Crystal record: Pb2HfTiO6 (Cm)

Pb2HfTiO6 was built from PbHfO3 (Ima2) by replacing 50% of the Hf by Ti in an ordered pattern.

How was it computed?
The geometry is from PBEsol (VASP, 520 eV cutoff) under symmetry constraints. Single-point runs followed with the hybrid HSE06 (our DFT code). Values from local-orbital LDA+U (SIESTA; U = 3 eV on Ti 3d) follow a separate relaxation.

Computing times, on virtual CPUs of a shared AMD EPYC server
Method | k-points | One run
PBEsol (VASP) | 6×6×6 | not given
LDA+U (SIESTA) | 6×6×6 | not given
r2SCAN (our DFT code) | 6×6×6 | 68 s on 1 CPU
SCAN+rVV10 (VASP) | 6×6×6 | not given
HSE06 (our DFT code) | 4×4×4 | 59 s on 2 CPUs
DD-RSH-CAM (our DFT code) | 4×4×4 | 71 s on 2 CPUs
One run is the wall time to compute the 10-atom cell from scratch, at fixed geometry with those k-points, plus any analysis of its bands, orbitals and charges, which differs between methods. One run of DD-RSH-CAM (our DFT code) leaves out the run for its permittivity.

The relaxed crystal lies within 0.1 Å of the higher symmetry Imm2. In a test of crystals so near a higher symmetry, about one in twenty had stopped over 1 meV per atom short of its minimum. Spin-orbit coupling is left out of the properties listed below, though the crystal holds Pb.

What does the calculation predict?
Property | PBEsol | HSE06 | LDA+U
Band gap (eV) | 1.52 | 2.86 | 1.37
Formation energy (eV/atom) | −2.457 | n/a | n/a
Volume per atom (Å³) | 13.97 | n/a | 13.82
Bulk modulus (GPa) | 118 | n/a | n/a
Harmonic-mean electron mass (m_e) | 0.378 | n/a | 0.367
Harmonic-mean hole mass (m_e) | 1.17 | n/a | 1.15

In PBEsol the gap is indirect; the valence edge is mainly O p.

What is known of its stability?
At 0 K, PBEsol finds a vibration that is very soft or unstable, though PBEsol in our DFT code finds no imaginary vibration at the zone centre. Its PBEsol energy of mixing from PbHfO3 and PbTiO3 in the Ima2 structure is +5 meV/atom.

Where are the atoms?
data_Pb2HfTiO6
_symmetry_space_group_name_H-M 'Cm'
_symmetry_Int_Tables_number 8
_cell_length_a 11.017
_cell_length_b 5.387
_cell_length_c 5.401
_cell_angle_alpha 90
_cell_angle_beta 119.33
_cell_angle_gamma 90
loop_
_atom_site_label
_atom_site_fract_x
_atom_site_fract_y
_atom_site_fract_z
O1 0.2434 0.2584 0.5517
O2 0.002 0.2741 0.0656
O3 0.0028 0.2741 0.5597
Ti1 0.6043 0 0.414
Hf1 0.3956 0 0.7054
Pb1 0.13 0 0.9417
Pb2 0.8737 0 0.1853